Monoclinic BaMgSn2Te4 from first principles

This crystal was built from BaSrSn2Se4 (P2/m) by replacing Se by Te, then replacing Sr by Mg.

r2SCAN: meta-GGA DFT (our DFT code), gave the structure
HSE06: hybrid DFT (VASP), at the r2SCAN geometry
PBEsol: plane-wave DFT (our DFT code), relaxed for itself
HISS+SOC: hybrid DFT (our DFT code), at the r2SCAN geometry

Computing times, on virtual CPUs of a shared AMD EPYC server
Method | k-points | One run
r2SCAN (our DFT code) | 4×6×4 | 79 s on 1 CPU
r2SCAN (VASP) | 4×6×4 | not given
PBEsol (our DFT code) | 4×6×4 | 52 s on 1 CPU
r2SCAN+SOC (our DFT code) | 4×6×4 | 3.2 min on 2 CPUs
mBEEF (VASP) | 4×6×4 | not given
HISS+SOC (our DFT code) | 2×3×2 | 4 min on 2 CPUs
HSE06 (VASP) | 2×4×2 | not given
One run is the wall time to compute the 8-atom cell from scratch, at fixed geometry with those k-points, plus any analysis of its bands, orbitals and charges, which differs between methods. Semilocal runs correct the energies, forces and stresses of HSE06 (VASP) for a coarse k-mesh, and a single run's time leaves them out.

A machine-learned potential finds that this structure, once disturbed, distorts and gains at least 25 meV per atom. HISS is a doubly range-separated hybrid on PBE, with exact exchange only at middle range. The HSE06 k-mesh is coarse, which can put its gap about 0.1 eV off.

The crystal is monoclinic (P2/m). Its primitive cell in extended XYZ format, in Å:
8
Lattice="7.9901 0 0.0333 0 4.5794 0 -2.6272 0 7.4718" pbc="T T T"
Te 0.197 0 5.643
Te 5.166 0 1.862
Te 1.538 2.29 1.932
Te 3.824 2.29 5.573
Mg 3.995 2.29 0.017
Sn -1.314 2.29 3.736
Sn 2.681 0 3.753
Ba 0 0 0

Ba has 6 Te at 3.36 to 3.37 Å; Mg has 6 Te at 3.11 to 3.17 Å; Sn has 6 Te at 3.12 to 3.37 Å.

Property | Method and value
Band gap (eV) | r2SCAN gives 0.20, HSE06 gives 0.39, PBEsol gives 0.00, HISS+SOC gives 0.41
Formation energy (eV/atom) | r2SCAN gives −0.796, PBEsol gives −0.702
Volume per atom (Å³) | r2SCAN gives 34.22, PBEsol gives 32.85
Bulk modulus (GPa) | PBEsol gives 41
Harmonic-mean electron mass (m_e) | HSE06 gives 0.212
Harmonic-mean hole mass (m_e) | HSE06 gives 0.24
Shear modulus (GPa) | PBEsol gives 20

At 0 K, PBEsol finds it unstable, with imaginary vibration at the zone centre (down to 26i cm⁻¹).